Relaxed structures: BaCaCdAsBi

In BaCaCdAsBi, a fraction x of the As atoms was replaced by P. Every composition used one cell of 10 atoms with 2 of these sites, and the atoms and the lattice relaxed.

BaCaCdAsBi (Cmc21), relaxed in HSE06 (VASP):
{"group": "Cmc2_1", "cell": {"a": 4.619, "b": 18.8, "c": 7.324}, "sites": [["As", "4a", 0, 0.4467, 0.0102], ["Ba", "4a", 0, 0.1872, 0.502], ["Bi", "4a", 0, 0.1691, 0.0112], ["Ca", "4a", 0, 0.0197, 0.7971], ["Cd", "4a", 0, 0.4104, 0.636]]}

BaCaCdAsBi (Cmc21), relaxed in PBEsol (VASP):
{"group": "Cmc2_1", "cell": {"a": 4.566, "b": 18.543, "c": 7.223}, "sites": [["As", "4a", 0, 0.4461, 0.4865], ["Ba", "4a", 0, 0.1871, 0.001], ["Bi", "4a", 0, 0.17, 0.4915], ["Ca", "4a", 0, 0.0194, 0.702], ["Cd", "4a", 0, 0.4105, 0.8626]]}

Ba2Ca2Cd2AsPBi2 (Cm), relaxed in PBEsol (VASP):
{"group": "Cm", "cell": {"a": 18.506, "b": 4.526, "c": 7.186, "beta": 90.2}, "sites": [["As", "2a", 0.4467, 0, 0.4877], ["Ba", "2a", 0.185, 0, 0.9995], ["Ba", "2a", 0.3139, 0.5, 0.5009], ["Bi", "2a", 0.1699, 0, 0.4897], ["Bi", "2a", 0.3295, 0.5, 0.992], ["Ca", "2a", 0.0205, 0, 0.7045], ["Ca", "2a", 0.4811, 0.5, 0.2], ["Cd", "2a", 0.0891, 0.5, 0.3556], ["Cd", "2a", 0.4125, 0, 0.867], ["P", "2a", 0.0518, 0.5, 0.9902]]}

Ba2Ca2Cd2AsPBi2 (Cm), relaxed in r2SCAN (VASP):
{"group": "Cm", "cell": {"a": 18.762, "b": 4.578, "c": 7.294, "beta": 90.18}, "sites": [["As", "2a", 0.4473, 0, 0.4905], ["Ba", "2a", 0.1856, 0, 0.9975], ["Ba", "2a", 0.3134, 0.5, 0.4983], ["Bi", "2a", 0.1686, 0, 0.4878], ["Bi", "2a", 0.3308, 0.5, 0.9896], ["Ca", "2a", 0.0205, 0, 0.7054], ["Ca", "2a", 0.4808, 0.5, 0.2012], ["Cd", "2a", 0.0887, 0.5, 0.3565], ["Cd", "2a", 0.4128, 0, 0.8672], ["P", "2a", 0.0514, 0.5, 0.9929]]}

BaCaCdPBi (Cmc21), relaxed in PBEsol (VASP):
{"group": "Cmc2_1", "cell": {"a": 4.486, "b": 18.47, "c": 7.148}, "sites": [["Ba", "4a", 0, 0.1838, 0.9996], ["Bi", "4a", 0, 0.1705, 0.4903], ["Ca", "4a", 0, 0.0201, 0.7022], ["Cd", "4a", 0, 0.4129, 0.8601], ["P", "4a", 0, 0.4488, 0.4913]]}

BaCaCdPBi (Cmc21), relaxed in r2SCAN (VASP):
{"group": "Cmc2_1", "cell": {"a": 4.542, "b": 18.717, "c": 7.255}, "sites": [["Ba", "4a", 0, 0.1846, 0.9974], ["Bi", "4a", 0, 0.1691, 0.4883], ["Ca", "4a", 0, 0.0201, 0.7032], ["Cd", "4a", 0, 0.4132, 0.8609], ["P", "4a", 0, 0.4492, 0.4937]]}
